Relaxed structures: MoIrSi

One point defect at a time was put into MoIrSi: Si vacancy; Ir vacancy; Mo-on-Ir antisite. The perfect cell has 24 atoms. Its lattice was held, and the atoms relaxed.

A neutral Si vacancy in MoIrSi (Pnma), 24-atom cell, relaxed in r2SCAN:
23
Lattice="-6.2008 3.856 0 6.2008 3.856 0 0 -3.856 -7.0816" pbc="T T T"
Ir -2.194 0.964 -6.63
Ir 4.032 0.964 -6.573
Si -4.675 0.964 -6.262
Si 1.695 0.964 -6.179
Mo -0.211 -0.765 -5.842
Mo -0.211 2.693 -5.842
Mo -3.152 2.641 -4.703
Mo 3.049 3.143 -4.703
Si 4.7 0.964 -4.357
Ir 0.924 0.964 -3.969
Ir 0.888 4.82 -4.005
Ir -0.922 -0.888 -3.128
Ir -0.922 2.816 -3.128
Si -4.737 2.886 -2.669
Si 1.464 2.898 -2.669
Mo -2.79 0.964 -2.592
Mo 3.246 0.964 -2.251
Mo 0.138 0.964 -1.235
Mo 0.13 4.82 -1.219
Si -1.653 2.868 -0.879
Si 4.548 2.916 -0.879
Ir -4.023 2.874 -0.435
Ir 2.178 2.91 -0.435

A neutral Si vacancy in MoIrSi (Pnma), 24-atom cell, relaxed in PBEsol:
23
Lattice="-6.1246 3.8677 0 6.1246 3.8677 0 0 -3.8677 -7.0699" pbc="T T T"
Ir -2.161 0.967 -6.601
Ir 3.976 0.967 -6.567
Si -4.621 0.967 -6.255
Si 1.641 0.967 -6.183
Mo -0.203 -0.799 -5.809
Mo -0.203 2.733 -5.809
Mo -3.122 2.671 -4.712
Mo 3.003 3.13 -4.712
Si 4.618 0.967 -4.348
Ir 0.896 0.967 -3.959
Ir 0.876 4.835 -3.998
Ir -0.916 -0.893 -3.127
Ir -0.916 2.827 -3.127
Si -4.662 2.891 -2.668
Si 1.462 2.91 -2.668
Mo -2.741 0.967 -2.58
Mo 3.199 0.967 -2.229
Mo 0.131 0.967 -1.252
Mo 0.131 4.835 -1.25
Si -1.607 2.882 -0.865
Si 4.517 2.919 -0.865
Ir -3.969 2.887 -0.432
Ir 2.155 2.915 -0.432

A neutral Ir vacancy in MoIrSi (Pnma), 24-atom cell, relaxed in r2SCAN:
23
Lattice="-6.2008 3.856 0 6.2008 3.856 0 0 -3.856 -7.0816" pbc="T T T"
Ir 3.981 0.964 -6.611
Si -4.457 0.964 -6.263
Si 1.578 0.964 -6.246
Mo -0.156 -1.028 -5.841
Mo -0.156 2.956 -5.841
Mo -3.22 2.697 -4.781
Mo 2.981 3.087 -4.781
Si -1.36 0.964 -4.645
Si 4.673 0.964 -4.358
Ir 0.968 0.964 -3.991
Ir 0.89 4.82 -3.944
Ir -0.917 -0.922 -3.075
Ir -0.917 2.85 -3.075
Si -4.727 2.893 -2.685
Si 1.474 2.891 -2.685
Mo -2.834 0.964 -2.407
Mo 3.31 0.964 -2.289
Mo 0.009 4.82 -1.257
Mo 0.138 0.964 -1.153
Si 4.514 2.768 -0.749
Si -1.687 3.016 -0.749
Ir -4.046 2.87 -0.459
Ir 2.154 2.914 -0.459

A neutral Ir vacancy in MoIrSi (Pnma), 24-atom cell, relaxed in PBEsol:
23
Lattice="-6.1246 3.8677 0 6.1246 3.8677 0 0 -3.8677 -7.0699" pbc="T T T"
Ir 3.936 0.967 -6.62
Si -4.396 0.967 -6.263
Si 1.538 0.967 -6.237
Mo -0.15 -1.036 -5.803
Mo -0.15 2.97 -5.803
Mo -3.184 2.754 -4.792
Mo 2.94 3.048 -4.792
Si -1.388 0.967 -4.637
Si 4.608 0.967 -4.356
Ir 0.934 0.967 -3.986
Ir 0.892 4.835 -3.951
Ir -0.905 -0.934 -3.066
Ir -0.905 2.868 -3.066
Si -4.644 2.9 -2.691
Si 1.481 2.902 -2.691
Mo -2.792 0.967 -2.356
Mo 3.254 0.967 -2.277
Mo 0.033 4.835 -1.266
Mo 0.127 0.967 -1.186
Si 4.473 2.758 -0.734
Si -1.651 3.044 -0.734
Ir -4.002 2.879 -0.453
Ir 2.123 2.922 -0.453

A neutral Mo-on-Ir antisite in MoIrSi (Pnma), 24-atom cell, relaxed in r2SCAN:
24
Lattice="-6.2008 3.856 0 6.2008 3.856 0 0 -3.856 -7.0816" pbc="T T T"
Mo -2.203 0.964 -6.651
Ir 4.021 0.964 -6.604
Si -4.742 0.964 -6.232
Si 1.709 0.964 -6.176
Mo -0.214 -0.812 -5.936
Mo -0.214 2.74 -5.936
Mo -3.235 2.67 -4.774
Mo 2.966 3.114 -4.774
Si 4.684 0.964 -4.397
Si -1.423 0.964 -4.282
Ir 0.969 0.964 -3.961
Ir 0.862 4.82 -3.983
Ir -0.889 -0.973 -3.107
Ir -0.889 2.901 -3.107
Si -4.703 2.892 -2.682
Si 1.498 2.892 -2.682
Mo -2.978 0.964 -2.29
Mo 3.315 0.964 -2.284
Mo 0.157 0.964 -1.186
Mo 0.205 4.82 -1.213
Si -1.635 2.853 -0.925
Si 4.566 2.931 -0.925
Ir -4.015 2.893 -0.437
Ir 2.186 2.891 -0.437

A neutral Mo-on-Ir antisite in MoIrSi (Pnma), 24-atom cell, relaxed in PBEsol:
24
Lattice="-6.1246 3.8677 0 6.1246 3.8677 0 0 -3.8677 -7.0699" pbc="T T T"
Mo -2.13 0.967 -6.654
Ir 3.936 0.967 -6.602
Si -4.605 0.967 -6.195
Si 1.589 0.967 -6.206
Mo -0.213 -0.922 -5.882
Mo -0.213 2.856 -5.882
Mo -3.185 2.83 -4.772
Mo 2.939 2.972 -4.772
Si 4.648 0.967 -4.391
Si -1.483 0.967 -4.311
Ir 0.906 0.967 -3.974
Ir 0.894 4.835 -3.962
Ir -0.879 -0.975 -3.107
Ir -0.879 2.908 -3.107
Si -4.621 2.912 -2.686
Si 1.503 2.89 -2.686
Mo -2.933 0.967 -2.256
Mo 3.263 0.967 -2.276
Mo 0.166 4.835 -1.254
Mo 0.16 0.967 -1.194
Si -1.59 2.857 -0.906
Si 4.534 2.945 -0.906
Ir -3.966 2.91 -0.428
Ir 2.158 2.892 -0.428
